Relaxed structures: HfZrTi2Si8

In HfZrTi2Si8, one Ti atom in 4 (site 1 of 2) was replaced by Ag, Ta or W. All runs used one cell of 24 atoms, in which the atoms and the lattice relaxed.

HfZrTi2Si8 (Pm), relaxed in PBEsol (VASP):
{"group": "Pm", "cell": {"a": 7.203, "b": 3.599, "c": 7.205, "beta": 104.38}, "sites": [["Hf", "1a", 0.5504, 0, 0.207], ["Si", "1a", 0.2306, 0, 0.886], ["Si", "1a", 0.3732, 0, 0.5051], ["Si", "1a", 0.7126, 0, 0.8864], ["Si", "1a", 0.8775, 0, 0.493], ["Si", "1b", 0.1268, 0.5, 0.4932], ["Si", "1b", 0.2718, 0.5, 0.1164], ["Si", "1b", 0.6213, 0.5, 0.5042], ["Si", "1b", 0.7862, 0.5, 0.1165], ["Ti", "1a", 0.0534, 0, 0.2085], ["Ti", "1b", 0.4466, 0.5, 0.7906], ["Zr", "1b", 0.9494, 0.5, 0.793]]}

Ag substituting for Ti (site 1 of 2) in HfZrTi2Si8 (Pm), 1 in 4, relaxed in r2SCAN (VASP):
24
Lattice="0 7.2388 0 1.8108 -3.6194 -7.0416 -7.4521 3.6194 -0.0941" pbc="T T T"
Ti -4.184 5.429 -6.756
Si -2.117 -0.096 -6.203
Ag -3.874 1.81 -6.25
Si -2.117 3.715 -6.203
Si 0.514 -1.81 -5.483
Si 0.505 1.81 -5.448
Si -5.422 3.635 -5.249
Si -5.422 7.223 -5.249
Si -2.6 5.429 -4.467
Si -2.406 1.81 -4.267
Ti -0.603 -0.02 -3.956
Ti -0.603 3.64 -3.956
Hf -5.094 1.81 -3.268
Hf -5.102 5.429 -3.274
Si -3.03 3.633 -2.733
Si -3.03 7.225 -2.733
Si -0.252 5.429 -2.074
Si -0.249 1.81 -2.045
Si -6.25 3.633 -1.604
Si -6.25 7.226 -1.604
Si -3.566 1.81 -0.962
Si -3.549 5.429 -0.974
Zr -1.496 3.653 -0.435
Zr -1.496 7.205 -0.435

Ag substituting for Ti (site 1 of 2) in HfZrTi2Si8 (Pm), 1 in 4, relaxed in PBEsol (VASP):
24
Lattice="0 7.2323 0 1.811 -3.6162 -7.0245 -7.3003 3.6162 -0.0546" pbc="T T T"
Ti -4.071 5.424 -6.712
Si -2.053 -0.087 -6.175
Ag -3.831 1.808 -6.218
Si -2.053 3.703 -6.175
Si 0.484 -1.808 -5.48
Si 0.474 1.808 -5.445
Si -5.263 3.642 -5.192
Si -5.263 7.206 -5.192
Si -2.512 5.424 -4.441
Si -2.328 1.808 -4.249
Ti -0.547 -0.022 -3.935
Ti -0.547 3.638 -3.935
Hf -4.992 1.808 -3.236
Hf -4.996 5.424 -3.239
Si -2.949 3.632 -2.712
Si -2.949 7.217 -2.712
Si -0.249 5.424 -2.057
Si -0.26 1.808 -2.042
Si -6.056 3.643 -1.534
Si -6.056 7.205 -1.534
Si -3.482 1.808 -0.947
Si -3.483 5.424 -0.945
Zr -1.446 3.649 -0.423
Zr -1.446 7.2 -0.423

Ta substituting for Ti (site 1 of 2) in HfZrTi2Si8 (Pm), 1 in 4, relaxed in r2SCAN (VASP):
24
Lattice="0 7.2353 0 1.8171 -3.6176 -6.9729 -7.3271 3.6176 -0.0551" pbc="T T T"
Ta -4.042 1.809 -6.632
Ti -4.062 5.426 -6.638
Si -2.11 -0.014 -6.111
Si -2.11 3.631 -6.111
Si 0.574 -1.809 -5.36
Si 0.583 1.809 -5.372
Si -5.201 3.627 -5.119
Si -5.201 7.226 -5.119
Si -2.472 1.809 -4.385
Si -2.493 5.426 -4.396
Ti -0.543 0 -3.873
Ti -0.543 3.617 -3.873
Hf -4.971 1.809 -3.179
Hf -4.973 5.426 -3.167
Si -2.952 3.617 -2.669
Si -2.952 7.236 -2.669
Si -0.29 1.809 -2.012
Si -0.284 5.426 -1.997
Si -6.121 3.609 -1.568
Si -6.121 7.244 -1.568
Si -3.493 1.809 -0.886
Si -3.466 5.426 -0.89
Zr -1.439 3.611 -0.372
Zr -1.439 7.242 -0.372

Ta substituting for Ti (site 1 of 2) in HfZrTi2Si8 (Pm), 1 in 4, relaxed in PBEsol (VASP):
24
Lattice="0 7.2212 0 1.8149 -3.6106 -6.9604 -7.2169 3.6106 -0.0286" pbc="T T T"
Ta -3.97 1.805 -6.603
Ti -3.987 5.416 -6.607
Si -2.052 -0.016 -6.085
Si -2.052 3.627 -6.085
Si 0.55 -1.805 -5.355
Si 0.555 1.805 -5.367
Si -5.081 3.624 -5.082
Si -5.081 7.208 -5.082
Si -2.411 1.805 -4.363
Si -2.436 5.416 -4.373
Ti -0.506 0 -3.856
Ti -0.506 3.611 -3.856
Hf -4.897 1.805 -3.158
Hf -4.901 5.416 -3.142
Si -2.894 3.61 -2.651
Si -2.894 7.222 -2.651
Si -0.311 1.805 -2.015
Si -0.309 5.416 -2.002
Si -5.999 3.598 -1.534
Si -5.999 7.234 -1.534
Si -3.436 1.805 -0.87
Si -3.405 5.416 -0.873
Zr -1.402 3.604 -0.362
Zr -1.402 7.228 -0.362

W substituting for Ti (site 1 of 2) in HfZrTi2Si8 (Pm), 1 in 4, relaxed in r2SCAN (VASP):
24
Lattice="0 7.2116 0 1.8121 -3.6058 -6.9609 -7.3159 3.6058 -0.0573" pbc="T T T"
W -3.965 1.803 -6.588
Ti -4.069 5.409 -6.629
Si -2.114 -0.011 -6.101
Si -2.114 3.616 -6.101
Si 0.558 -1.803 -5.357
Si 0.599 1.803 -5.369
Si -5.176 3.594 -5.132
Si -5.176 7.223 -5.132
Si -2.469 1.803 -4.377
Si -2.497 5.409 -4.4
Ti -0.552 0.005 -3.874
Ti -0.552 3.601 -3.874
Hf -4.975 1.803 -3.171
Hf -4.972 5.409 -3.175
Si -2.955 3.603 -2.671
Si -2.955 7.214 -2.671
Si -0.308 1.803 -2.013
Si -0.268 5.409 -1.981
Si -6.107 3.621 -1.539
Si -6.107 7.196 -1.539
Si -3.504 1.803 -0.886
Si -3.472 5.409 -0.89
Zr -1.447 3.598 -0.374
Zr -1.447 7.219 -0.374

W substituting for Ti (site 1 of 2) in HfZrTi2Si8 (Pm), 1 in 4, relaxed in PBEsol (VASP):
24
Lattice="0 7.2062 0 1.8115 -3.6031 -6.9466 -7.1939 3.6031 -0.0261" pbc="T T T"
W -3.896 1.802 -6.558
Ti -3.982 5.405 -6.592
Si -2.049 -0.015 -6.071
Si -2.049 3.618 -6.071
Si 0.571 1.802 -5.363
Si 0.531 -1.802 -5.349
Si -5.047 3.597 -5.087
Si -5.047 7.212 -5.087
Si -2.399 1.802 -4.354
Si -2.43 5.405 -4.371
Ti -0.507 0.005 -3.854
Ti -0.507 3.598 -3.854
Hf -4.893 1.802 -3.146
Hf -4.889 5.405 -3.146
Si -2.889 3.6 -2.65
Si -2.889 7.209 -2.65
Si -0.329 1.802 -2.017
Si -0.292 5.405 -1.985
Si -5.973 3.613 -1.504
Si -5.973 7.196 -1.504
Si -3.44 1.802 -0.867
Si -3.404 5.405 -0.868
Zr -1.403 3.594 -0.362
Zr -1.403 7.215 -0.362
